Relaxed structures: ThPt2

One point defect at a time was put into ThPt2: Pt vacancy; Th-on-Pt antisite; Th vacancy. The perfect cell has 24 atoms. Its lattice was held, and the atoms relaxed.

A neutral Pt vacancy in ThPt2 (Fd-3m), 24-atom cell, relaxed in r2SCAN:
{"group": "R-3m", "cell": {"a": 11.031, "c": 13.51}, "sites": [["Pt", "9d", 0, 0.5, 0.5], ["Pt", "18f", 0, 0.2498, 0], ["Pt", "18h", 0.0831, 0.1661, 0.6581], ["Th", "6c", 0, 0, 0.1276], ["Th", "18h", 0.0025, 0.5013, 0.124]]}

A neutral Pt vacancy in ThPt2 (Fd-3m), 24-atom cell, relaxed in PBEsol:
{"group": "R-3m", "cell": {"a": 10.938, "c": 13.396}, "sites": [["Pt", "9d", 0, 0.5, 0.5], ["Pt", "18f", 0, 0.25, 0], ["Pt", "18h", 0.083, 0.1659, 0.6591], ["Th", "6c", 0, 0, 0.1281], ["Th", "18h", 0.0022, 0.5011, 0.1239]]}

A neutral Th-on-Pt antisite in ThPt2 (Fd-3m), 24-atom cell, relaxed in r2SCAN:
{"group": "R-3m", "cell": {"a": 11.031, "c": 13.51}, "sites": [["Pt", "9d", 0, 0.5, 0.5], ["Pt", "18f", 0, 0.2477, 0], ["Pt", "18h", 0.0856, 0.1713, 0.6677], ["Th", "3b", 0, 0, 0.5], ["Th", "6c", 0, 0, 0.1238], ["Th", "18h", 0.0187, 0.5093, 0.8762]]}

A neutral Th-on-Pt antisite in ThPt2 (Fd-3m), 24-atom cell, relaxed in PBEsol:
{"group": "R-3m", "cell": {"a": 10.938, "c": 13.396}, "sites": [["Pt", "9d", 0, 0.5, 0.5], ["Pt", "18f", 0, 0.2483, 0], ["Pt", "18h", 0.0851, 0.1703, 0.6689], ["Th", "3b", 0, 0, 0.5], ["Th", "6c", 0, 0, 0.1237], ["Th", "18h", 0.0169, 0.5084, 0.876]]}

A neutral Th vacancy in ThPt2 (Fd-3m), 24-atom cell, relaxed in r2SCAN:
{"group": "P-43m", "cell": {"a": 7.8}, "sites": [["Pt", "4e", 0.3785, 0.3785, 0.3785], ["Pt", "12i", 0.1306, 0.1306, 0.3817], ["Th", "3c", 0, 0.5, 0.5], ["Th", "4e", 0.2043, 0.2043, 0.7957]]}

A neutral Th vacancy in ThPt2 (Fd-3m), 24-atom cell, relaxed in PBEsol:
{"group": "P-43m", "cell": {"a": 7.734}, "sites": [["Pt", "4e", 0.3779, 0.3779, 0.3779], ["Pt", "12i", 0.1297, 0.1297, 0.3807], ["Th", "3c", 0, 0.5, 0.5], ["Th", "4e", 0.2093, 0.2093, 0.7907]]}
